Relaxed structures: Pt2Ni

Films of Pt2Ni with (001) faces were cut to different thicknesses. Each has the bulk's composition, and bare surfaces. The in-plane lattice was held at the bulk's, and all atoms relaxed.

Pt2Ni (I4/mmm), spin-polarized, relaxed in rVV10 (our DFT code) (doubtful):
{"group": "I4/mmm", "cell": {"a": 2.787, "c": 11.253}, "sites": [["Ni", "2a", 0, 0, 0], ["Pt", "4e", 0, 0, 0.3436]]}

The (001) surface of Pt2Ni (I4/mmm), 5.5 Å film, spin-polarized, relaxed in PBEsol (VASP):
3
Lattice="2.7179 0 0 0 2.7179 0 0 0 16.4666" pbc="T T F"
Pt 0 0 6.536
Ni 1.359 1.359 8.233
Pt 0 0 9.93

The (001) surface of Pt2Ni (I4/mmm), 5.5 Å film, spin-polarized, relaxed in rVV10 (our DFT code):
3
Lattice="2.7872 0 0 0 2.7872 0 0 0 16.4666" pbc="T T F"
Pt 0 0 6.495
Ni 1.394 1.394 8.233
Pt 0 0 9.971

The (001) surface of Pt2Ni (I4/mmm), 5.5 Å film, spin-polarized, relaxed in r2SCAN (our DFT code):
3
Lattice="2.7448 0 0 0 2.7448 0 0 0 16.4666" pbc="T T F"
Pt 0 0 6.541
Ni 1.372 1.372 8.233
Pt 0 0 9.926

The (001) surface of Pt2Ni (I4/mmm), 11.0 Å film, spin-polarized, relaxed in PBEsol (VASP):
6
Lattice="2.7179 0 0 0 2.7179 0 0 0 21.9784" pbc="T T F"
Pt 0 0 6.528
Ni 1.359 1.359 8.216
Pt 0 0 9.966
Pt 1.359 1.359 12.012
Ni 0 0 13.763
Pt 1.359 1.359 15.451

The (001) surface of Pt2Ni (I4/mmm), 11.0 Å film, spin-polarized, relaxed in rVV10 (our DFT code):
6
Lattice="2.7872 0 0 0 2.7872 0 0 0 21.9784" pbc="T T F"
Pt 0 0 6.429
Ni 1.394 1.394 8.155
Pt 0 0 9.935
Pt 1.394 1.394 12.044
Ni 0 0 13.823
Pt 1.394 1.394 15.55

The (001) surface of Pt2Ni (I4/mmm), 11.0 Å film, spin-polarized, relaxed in r2SCAN (our DFT code):
6
Lattice="2.7448 0 0 0 2.7448 0 0 0 21.9784" pbc="T T F"
Pt 0 0 6.52
Ni 1.372 1.372 8.207
Pt 0 0 9.952
Pt 1.372 1.372 12.027
Ni 0 0 13.771
Pt 1.372 1.372 15.459

The (001) surface of Pt2Ni (I4/mmm), 16.5 Å film, spin-polarized, relaxed in PBEsol (VASP):
9
Lattice="2.7179 0 0 0 2.7179 0 0 0 27.4903" pbc="T T F"
Pt 0 0 6.531
Ni 1.359 1.359 8.219
Pt 0 0 9.968
Pt 1.359 1.359 12.012
Ni 0 0 13.745
Pt 1.359 1.359 15.479
Pt 0 0 17.522
Ni 1.359 1.359 19.271
Pt 0 0 20.96

The (001) surface of Pt2Ni (I4/mmm), 16.5 Å film, spin-polarized, relaxed in rVV10 (our DFT code):
9
Lattice="2.7872 0 0 0 2.7872 0 0 0 27.4903" pbc="T T F"
Pt 0 0 6.371
Ni 1.394 1.394 8.098
Pt 0 0 9.877
Pt 1.394 1.394 11.985
Ni 0 0 13.745
Pt 1.394 1.394 15.505
Pt 0 0 17.613
Ni 1.394 1.394 19.393
Pt 0 0 21.12

The (001) surface of Pt2Ni (I4/mmm), 16.5 Å film, spin-polarized, relaxed in r2SCAN (our DFT code):
9
Lattice="2.7448 0 0 0 2.7448 0 0 0 27.4903" pbc="T T F"
Pt 0 0 6.515
Ni 1.372 1.372 8.202
Pt 0 0 9.946
Pt 1.372 1.372 12.02
Ni 0 0 13.745
Pt 1.372 1.372 15.47
Pt 0 0 17.545
Ni 1.372 1.372 19.288
Pt 0 0 20.975

The (001) surface of Pt2Ni (I4/mmm), 22.0 Å film, spin-polarized, relaxed in PBEsol (VASP):
12
Lattice="2.7179 0 0 0 2.7179 0 0 0 33.0021" pbc="T T F"
Pt 0 0 6.531
Ni 1.359 1.359 8.22
Pt 0 0 9.969
Pt 1.359 1.359 12.013
Ni 0 0 13.748
Pt 1.359 1.359 15.481
Pt 0 0 17.522
Ni 1.359 1.359 19.254
Pt 0 0 20.989
Pt 1.359 1.359 23.034
Ni 0 0 24.782
Pt 1.359 1.359 26.471

The (001) surface of Pt2Ni (I4/mmm), 22.0 Å film, spin-polarized, relaxed in rVV10 (our DFT code):
12
Lattice="2.7872 0 0 0 2.7872 0 0 0 33.0021" pbc="T T F"
Pt 0 0 6.316
Ni 1.394 1.394 8.043
Pt 0 0 9.821
Pt 1.394 1.394 11.929
Ni 0 0 13.689
Pt 1.394 1.394 15.448
Pt 0 0 17.554
Ni 1.394 1.394 19.313
Pt 0 0 21.073
Pt 1.394 1.394 23.181
Ni 0 0 24.959
Pt 1.394 1.394 26.687

The (001) surface of Pt2Ni (I4/mmm), 22.0 Å film, spin-polarized, relaxed in r2SCAN (our DFT code):
12
Lattice="2.7448 0 0 0 2.7448 0 0 0 33.0021" pbc="T T F"
Pt 0 0 6.513
Ni 1.372 1.372 8.2
Pt 0 0 9.942
Pt 1.372 1.372 12.016
Ni 0 0 13.74
Pt 1.372 1.372 15.463
Pt 0 0 17.539
Ni 1.372 1.372 19.262
Pt 0 0 20.986
Pt 1.372 1.372 23.06
Ni 0 0 24.803
Pt 1.372 1.372 26.489
